Relaxed structures: Cs2KLa3Te6

In Cs2KLa3Te6, a fraction x of the Te atoms was replaced by Se. Every composition used one cell of 12 atoms with 6 of these sites, and the atoms and the lattice relaxed.

Cs2KLa3Te5Se (P1), relaxed in PBEsol:
12
Lattice="-6.9532 -4.0133 0.0246 6.9548 -4.016 -0.0577 2.2674 1.3728 8.487" pbc="T T T"
K 6.941 -4.009 -0.021
Te 2.239 -6.665 2.471
Te 4.644 -2.731 2.503
Te 0.006 -2.6 2.497
La -0.074 -5.293 4.256
La -2.335 -1.406 4.312
La 2.369 -1.297 4.278
Se -2.333 -4.007 5.772
Te 2.303 -4.048 5.998
Te 0.03 0.034 6.019
Cs 4.59 -2.523 8.412
Cs -0.155 -2.701 8.458

Cs2KLa3Te3Se3 (P1), relaxed in PBEsol:
12
Lattice="-6.8163 -3.9455 0.0522 6.8143 -3.942 0.0287 2.2577 1.2294 8.2974" pbc="T T T"
Te -4.613 -2.719 2.432
Te 4.612 -2.748 2.433
Se -0.015 -2.64 2.699
La -2.283 -1.439 4.232
La 2.277 -1.434 4.2
La -0.013 -5.172 4.273
Se -2.331 -3.99 5.791
Se 2.303 -4.019 5.752
Te 6.839 -3.923 5.993
Cs 0.096 -2.771 8.323
K -4.486 -2.695 8.267
Cs 4.314 -2.586 8.319

Cs2KLa3TeSe5 (Cm), relaxed in PBEsol:
{"group": "Cm", "cell": {"a": 7.728, "b": 13.392, "c": 8.496, "beta": 106.91}, "sites": [["Cs", "4b", 0.0096, 0.3245, 0.0022], ["K", "2a", 0.4951, 0.5, 0.0099], ["La", "2a", 0.0061, 0.5, 0.4945], ["La", "4b", 0.4929, 0.329, 0.4936], ["Se", "2a", 0.2757, 0.5, 0.3004], ["Se", "4b", 0.2284, 0.3346, 0.6889], ["Se", "4b", 0.2659, 0.1616, 0.3039], ["Te", "2a", 0.2296, 0, 0.718]]}

Cs2KLa3Se6 (C2/m), relaxed in PBEsol:
{"group": "C2/m", "cell": {"a": 7.657, "b": 13.26, "c": 8.428, "beta": 107.63}, "sites": [["Cs", "4g", 0, 0.3335, 0], ["K", "2a", 0, 0, 0], ["La", "2d", 0, 0.5, 0.5], ["La", "4h", 0, 0.1669, 0.5], ["Se", "4i", 0.2281, 0, 0.6974], ["Se", "8j", 0.2347, 0.3355, 0.6976]]}
